Relaxed structures: NiSnSe

Biaxial strain was applied to NiSnSe in the (111) plane. Positive strain is tensile. Indices refer to the conventional cell of the ordered crystal (P213). The atoms and the rest of the lattice relaxed, so that the only stress is the imposed one.

NiSnSe (P213), -1% biaxial strain in the (111) plane, relaxed in PBE (VASP):
{"group": "R3", "cell": {"a": 8.554, "c": 10.677}, "sites": [["Ni", "3a", 0, 0, 0.0156], ["Ni", "9b", 0.1561, 0.8123, 0.3282], ["Se", "3a", 0, 0, 0.6297], ["Se", "9b", 0.0083, 0.7545, 0.1238], ["Sn", "3a", 0, 0, 0.3712], ["Sn", "9b", 0.0877, 0.4135, 0.5424]]}

NiSnSe (P213), -2% biaxial strain in the (111) plane, relaxed in PBE (VASP):
{"group": "R3", "cell": {"a": 8.468, "c": 10.772}, "sites": [["Ni", "3a", 0, 0, 0.0154], ["Ni", "9b", 0.1558, 0.812, 0.3284], ["Se", "3a", 0, 0, 0.6289], ["Se", "9b", 0.0092, 0.7553, 0.1245], ["Sn", "3a", 0, 0, 0.372], ["Sn", "9b", 0.0889, 0.4133, 0.5417]]}

NiSnSe (P213), -3% biaxial strain in the (111) plane, relaxed in PBE (VASP):
{"group": "R3", "cell": {"a": 8.381, "c": 10.868}, "sites": [["Ni", "3a", 0, 0, 0.0154], ["Ni", "9b", 0.1554, 0.8116, 0.3285], ["Se", "3a", 0, 0, 0.628], ["Se", "9b", 0.01, 0.7561, 0.125], ["Sn", "3a", 0, 0, 0.3729], ["Sn", "9b", 0.09, 0.4129, 0.5411]]}

NiSnSe (P213), -3% biaxial strain in the (111) plane, other dimensions held, relaxed in PBE (VASP):
{"group": "R3", "cell": {"a": 8.381, "c": 10.583}, "sites": [["Ni", "3a", 0, 0, 0.0156], ["Ni", "9b", 0.1558, 0.8119, 0.3282], ["Se", "3a", 0, 0, 0.6296], ["Se", "9b", 0.0094, 0.7553, 0.1242], ["Sn", "3a", 0, 0, 0.3711], ["Sn", "9b", 0.0889, 0.4129, 0.5422]]}
